Relaxed structures: TaMo3S3Se5

One point defect at a time was put into TaMo3S3Se5: Mo-on-Se antisite (site 2 of 5); Se-on-Mo antisite (site 2 of 3); Cu interstitial. The perfect cell has 36 atoms. Its lattice was held, and the atoms relaxed.

TaMo3S3Se5 (P3m1), relaxed in rev-vdW-DF2 (VASP):
{"group": "P3m1", "cell": {"a": 3.29, "c": 25.452}, "sites": [["Mo", "1b", "1/3", "2/3", 0.1255], ["Mo", "1b", "1/3", "2/3", 0.623], ["Mo", "1c", "2/3", "1/3", 0.8698], ["S", "1b", "1/3", "2/3", 0.4455], ["S", "1c", "2/3", "1/3", 0.5628], ["S", "1c", "2/3", "1/3", 0.683], ["Se", "1b", "1/3", "2/3", 0.3153], ["Se", "1b", "1/3", "2/3", 0.8038], ["Se", "1b", "1/3", "2/3", 0.9358], ["Se", "1c", "2/3", "1/3", 0.0595], ["Se", "1c", "2/3", "1/3", 0.1916], ["Ta", "1c", "2/3", "1/3", 0.3844]]}

A neutral Mo-on-Se antisite (site 2 of 5) in TaMo3S3Se5 (P3m1), 36-atom cell, relaxed in rev-vdW-DF2 (VASP):
{"group": "P31m", "cell": {"a": 5.699, "c": 25.452}, "sites": [["Mo", "1a", 0, 0, 0.0547], ["Mo", "1a", 0, 0, 0.3769], ["Mo", "1a", 0, 0, 0.8763], ["Mo", "2b", "1/3", "2/3", 0.377], ["Mo", "2b", "1/3", "2/3", 0.8774], ["Mo", "3c", 0, 0.6867, 0.126], ["S", "1a", 0, 0, 0.5567], ["S", "2b", "1/3", "2/3", 0.5567], ["S", "3c", 0, 0.6663, 0.3168], ["S", "3c", 0, 0.6668, 0.4372], ["Se", "1a", 0, 0, 0.196], ["Se", "1a", 0, 0, 0.6868], ["Se", "2b", "1/3", "2/3", 0.0596], ["Se", "2b", "1/3", "2/3", 0.1916], ["Se", "2b", "1/3", "2/3", 0.6868], ["Se", "3c", 0, 0.6653, 0.8106], ["Se", "3c", 0, 0.6702, 0.9431], ["Ta", "3c", 0, 0.6667, 0.6177]]}

A neutral Se-on-Mo antisite (site 2 of 3) in TaMo3S3Se5 (P3m1), 36-atom cell, relaxed in rev-vdW-DF2 (VASP):
36
Lattice="0 5.6988 0 -4.9353 -2.8494 0 0 0 25.452" pbc="T T T"
Se -1.739 0.905 1.569
Se -3.197 3.649 1.563
Se -0.091 3.969 1.563
Mo -1.726 -0.899 3.315
Se -4.404 -0.634 3.332
Mo -3.294 1.818 3.315
Se -1.744 0.902 5.067
Se -3.189 3.645 5.074
Se -0.091 3.977 5.074
S -1.668 -0.951 8.083
S -3.311 1.894 8.083
S -0.023 1.896 8.081
Mo -3.313 -1.903 9.611
Mo -1.667 0.946 9.612
Mo -0.023 3.795 9.611
S -1.668 -0.954 11.143
S -3.313 1.896 11.143
S -0.022 1.896 11.144
S -3.312 -1.903 14.122
S -1.667 0.946 14.122
S -0.022 3.796 14.122
Ta -1.667 -0.953 15.677
Ta -3.312 1.896 15.677
Ta -0.022 1.896 15.677
Se -3.312 -1.903 17.435
Se -1.667 0.946 17.435
Se -0.022 3.796 17.435
Se -1.671 -0.956 20.581
Se -3.317 1.894 20.581
Se -0.027 1.893 20.581
Mo -3.317 -1.905 22.265
Mo -1.672 0.943 22.265
Mo -0.026 3.793 22.265
Se -1.672 -0.954 23.943
Se -3.316 1.892 23.943
Se -0.027 1.893 23.946

A neutral Cu interstitial in TaMo3S3Se5 (P3m1), 36-atom cell, relaxed in rev-vdW-DF2 (VASP):
37
Lattice="0 5.6988 0 -4.9353 -2.8494 0 0 0 25.452" pbc="T T T"
Se -3.286 -1.85 1.678
Se -4.932 0.999 1.678
Se -1.641 0.999 1.678
Mo -4.931 -0.901 3.36
Mo -1.641 -0.901 3.36
Mo -3.286 1.949 3.36
Se -3.286 -1.85 5.039
Se -4.932 0.999 5.039
Se -1.641 0.999 5.039
S -1.642 -0.904 8.076
S -3.284 1.951 8.076
S 0 1.951 8.076
Mo -3.289 -1.849 9.6
Mo -4.93 1 9.6
Mo -1.642 0.997 9.6
S -1.642 -0.922 11.143
S -3.268 1.96 11.143
S -0.015 1.96 11.143
Cu -1.654 2.906 12.885
S -3.315 -1.834 14.276
S -4.923 1.015 14.276
S -1.651 0.984 14.276
Ta -1.651 -0.905 15.86
Ta -3.287 1.959 15.86
Ta -0.015 1.959 15.86
Se -3.301 -1.842 17.597
Se -1.651 0.999 17.596
Se -0.001 3.857 17.596
Se -1.645 -0.898 20.657
Se -3.29 1.951 20.657
Se 0 1.951 20.657
Mo -3.29 -1.848 22.338
Mo -1.645 1.001 22.338
Mo 0 3.851 22.338
Se -1.645 -0.898 24.018
Se -3.29 1.951 24.018
Se 0 1.951 24.018
